Relaxed structures: Ti2Mo3

Films of Ti2Mo3 with (100) faces were cut to different thicknesses. Each has the bulk's composition, and bare surfaces. Indices refer to the conventional cell of the ordered crystal (C2/m). On the cubic axes of the simpler crystal in which Ti and Mo aren't told apart, (100) is of the type {211}. The in-plane lattice was held at the bulk's, and all atoms relaxed.

The (100) surface of Ti2Mo3 (C2/m), 6.3 Å film, relaxed in r2SCAN (VASP):
5
Lattice="4.4524 0 0 0 2.7935 0 0 0 18.0186" pbc="T T F"
Ti 2.226 1.289 6.627
Mo 0 2.425 7.737
Mo 2.226 0.564 9.009
Mo 0 1.496 10.282
Ti 2.226 2.631 11.392

The (100) surface of Ti2Mo3 (C2/m), 12.7 Å film, relaxed in r2SCAN (VASP):
10
Lattice="4.4524 0 0 0 2.7935 0 0 0 24.3487" pbc="T T F"
Ti 2.226 1.215 6.61
Mo 0 2.344 7.747
Mo 2.226 0.485 8.99
Mo 0 1.445 10.246
Ti 2.226 2.379 11.519
Ti 0 0.709 12.829
Mo 2.226 1.642 14.103
Mo 0 2.602 15.359
Mo 2.226 0.743 16.601
Ti 0 1.872 17.738

The (100) surface of Ti2Mo3 (C2/m), 19.0 Å film, relaxed in r2SCAN (VASP):
15
Lattice="4.4524 0 0 0 2.7935 0 0 0 30.6788" pbc="T T F"
Ti 2.226 1.233 6.566
Mo 0 2.367 7.7
Mo 2.226 0.499 8.944
Mo 0 1.456 10.204
Ti 2.226 2.396 11.465
Ti 0 0.717 12.782
Mo 2.226 1.589 14.087
Mo 0 2.524 15.339
Mo 2.226 0.666 16.592
Ti 0 1.537 17.897
Ti 2.226 2.652 19.214
Mo 0 0.798 20.475
Mo 2.226 1.755 21.735
Mo 0 2.681 22.979
Ti 2.226 1.021 24.113
